Relaxed structures: VSnS4

In VSnS4, every Sn atom was replaced by Mo or Hf. Each began in the structure of VSnS4, and the atoms and the lattice relaxed within its symmetry.

VSnS4 (C2/m), spin-polarized, relaxed in rVV10 (VASP):
{"group": "C2/m", "cell": {"a": 12.81, "b": 3.53, "c": 6.383, "beta": 119.73}, "sites": [["S", "4i", 0.1247, 0, 0.773], ["S", "4i", 0.1281, 0.5, 0.3261], ["Sn", "2a", 0, 0, 0], ["V", "2d", 0, 0.5, 0.5]]}

VSnS4 (C2/m), spin-polarized, relaxed in LDA (our DFT code) (doubtful):
{"group": "C2/m", "cell": {"a": 12.142, "b": 3.397, "c": 6.261, "beta": 120.33}, "sites": [["S", "4i", 0.1294, 0, 0.7762], ["S", "4i", 0.1338, 0.5, 0.3363], ["Sn", "2a", 0, 0, 0], ["V", "2d", 0, 0.5, 0.5]]}

VMoS4 (C2/m), relaxed in rVV10 (VASP):
{"group": "C2/m", "cell": {"a": 13.096, "b": 3.243, "c": 5.622, "beta": 115.36}, "sites": [["Mo", "2a", 0, 0, 0], ["S", "4i", 0.1269, 0, 0.4672], ["S", "4i", 0.1296, 0.5, 0.9547], ["V", "2d", 0, 0.5, 0.5]]}

VMoS4 (C2/m), relaxed in LDA (our DFT code):
{"group": "C2/m", "cell": {"a": 12.615, "b": 3.126, "c": 5.416, "beta": 115.39}, "sites": [["Mo", "2a", 0, 0, 0], ["S", "4i", 0.1309, 0, 0.4725], ["S", "4i", 0.1337, 0.5, 0.958], ["V", "2d", 0, 0.5, 0.5]]}

VHfS4 (C2/m), spin-polarized, relaxed in rVV10 (VASP):
{"group": "C2/m", "cell": {"a": 13.003, "b": 3.491, "c": 6.063, "beta": 117.43}, "sites": [["Hf", "2a", 0, 0, 0], ["S", "4i", 0.1231, 0, 0.7728], ["S", "4i", 0.1276, 0.5, 0.3063], ["V", "2d", 0, 0.5, 0.5]]}

VHfS4 (C2/m), spin-polarized, relaxed in LDA (our DFT code) (doubtful):
{"group": "C2/m", "cell": {"a": 12.476, "b": 3.325, "c": 5.796, "beta": 116.73}, "sites": [["Hf", "2a", 0, 0, 0], ["S", "4i", 0.1281, 0, 0.7747], ["S", "4i", 0.1333, 0.5, 0.314], ["V", "2d", 0, 0.5, 0.5]]}
